Relaxed structures: HfWO5

Biaxial strain was applied to HfWO5 in the (100) plane. Positive strain is tensile. Indices refer to the conventional cell of the ordered crystal (C2). The atoms and the rest of the lattice relaxed, so that the only stress is the imposed one.

HfWO5 (C2), +1.2% biaxial strain in the (100) plane, relaxed in r2SCAN (VASP):
{"group": "C2", "cell": {"a": 12.815, "b": 4.942, "c": 5.64, "beta": 103.27}, "sites": [["Hf", "4c", 0.1432, 0.767, 0.5276], ["O", "2a", 0, 0.1076, 0], ["O", "2b", 0, 0.9007, 0.5], ["O", "4c", 0.1103, 0.4309, 0.7446], ["O", "4c", 0.1114, 0.5335, 0.2209], ["O", "4c", 0.2036, 0.0684, 0.353], ["O", "4c", 0.2054, 0.9381, 0.8903], ["W", "4c", 0.1397, 0.258, 0.0289]]}

HfWO5 (C2), +1.2% biaxial strain in the (100) plane, relaxed in PBEsol (VASP):
{"group": "C2", "cell": {"a": 12.789, "b": 4.936, "c": 5.64, "beta": 103.07}, "sites": [["Hf", "4c", 0.1434, 0.7664, 0.5292], ["O", "2a", 0, 0.1094, 0], ["O", "2b", 0, 0.9027, 0.5], ["O", "4c", 0.1105, 0.4343, 0.7476], ["O", "4c", 0.1119, 0.5314, 0.2253], ["O", "4c", 0.2039, 0.0665, 0.3524], ["O", "4c", 0.2057, 0.9386, 0.8913], ["W", "4c", 0.1403, 0.2567, 0.0308]]}

HfWO5 (C2), +2.4% biaxial strain in the (100) plane, relaxed in r2SCAN (VASP):
{"group": "C2", "cell": {"a": 12.743, "b": 5.001, "c": 5.707, "beta": 103.23}, "sites": [["Hf", "4c", 0.1443, 0.7656, 0.5258], ["O", "2a", 0, 0.1136, 0], ["O", "2b", 0, 0.8946, 0.5], ["O", "4c", 0.1109, 0.4352, 0.7508], ["O", "4c", 0.1127, 0.5289, 0.2258], ["O", "4c", 0.2033, 0.0651, 0.3513], ["O", "4c", 0.2045, 0.9401, 0.8887], ["W", "4c", 0.1408, 0.261, 0.0294]]}

HfWO5 (C2), +2.4% biaxial strain in the (100) plane, relaxed in PBEsol (VASP):
{"group": "C2", "cell": {"a": 12.716, "b": 4.995, "c": 5.707, "beta": 103.0}, "sites": [["Hf", "4c", 0.1445, 0.7647, 0.5277], ["O", "2a", 0, 0.1157, 0], ["O", "2b", 0, 0.8958, 0.5], ["O", "4c", 0.1113, 0.4392, 0.7542], ["O", "4c", 0.1133, 0.5265, 0.2308], ["O", "4c", 0.2035, 0.0629, 0.3501], ["O", "4c", 0.2047, 0.9412, 0.8895], ["W", "4c", 0.1414, 0.2597, 0.0314]]}

HfWO5 (C2), +3.6% biaxial strain in the (100) plane, relaxed in r2SCAN (VASP):
{"group": "C2", "cell": {"a": 12.672, "b": 5.059, "c": 5.774, "beta": 103.28}, "sites": [["Hf", "4c", 0.1454, 0.7641, 0.5229], ["O", "2a", 0, 0.1198, 0], ["O", "2b", 0, 0.8877, 0.5], ["O", "4c", 0.1116, 0.4385, 0.7559], ["O", "4c", 0.1141, 0.5251, 0.2295], ["O", "4c", 0.2032, 0.0625, 0.3499], ["O", "4c", 0.2037, 0.9419, 0.8877], ["W", "4c", 0.1419, 0.264, 0.0293]]}

HfWO5 (C2), +3.6% biaxial strain in the (100) plane, relaxed in PBEsol (VASP):
{"group": "C2", "cell": {"a": 12.645, "b": 5.053, "c": 5.774, "beta": 103.02}, "sites": [["Hf", "4c", 0.1458, 0.7629, 0.525], ["O", "2a", 0, 0.1226, 0], ["O", "2b", 0, 0.8879, 0.5], ["O", "4c", 0.112, 0.4429, 0.7595], ["O", "4c", 0.115, 0.5226, 0.2347], ["O", "4c", 0.2032, 0.0601, 0.3482], ["O", "4c", 0.2037, 0.9436, 0.8885], ["W", "4c", 0.1425, 0.2626, 0.0311]]}

HfWO5 (C2), +3.6% biaxial strain in the (100) plane, other dimensions held, relaxed in r2SCAN (VASP):
{"group": "C2", "cell": {"a": 12.911, "b": 5.059, "c": 5.774, "beta": 103.78}, "sites": [["Hf", "4c", 0.1454, 0.7666, 0.5272], ["O", "2a", 0, 0.1257, 0], ["O", "2b", 0, 0.8776, 0.5], ["O", "4c", 0.1131, 0.4373, 0.7564], ["O", "4c", 0.1159, 0.5265, 0.2295], ["O", "4c", 0.2033, 0.0626, 0.3505], ["O", "4c", 0.2041, 0.9414, 0.886], ["W", "4c", 0.1414, 0.2638, 0.0314]]}

HfWO5 (C2), +3.6% biaxial strain in the (100) plane, other dimensions held, relaxed in PBEsol (VASP):
{"group": "C2", "cell": {"a": 12.891, "b": 5.053, "c": 5.773, "beta": 103.67}, "sites": [["Hf", "4c", 0.1459, 0.7652, 0.528], ["O", "2a", 0, 0.1288, 0], ["O", "2b", 0, 0.8763, 0.5], ["O", "4c", 0.1136, 0.4414, 0.7588], ["O", "4c", 0.1172, 0.5244, 0.2337], ["O", "4c", 0.2035, 0.0608, 0.349], ["O", "4c", 0.2039, 0.9436, 0.8874], ["W", "4c", 0.142, 0.262, 0.032]]}
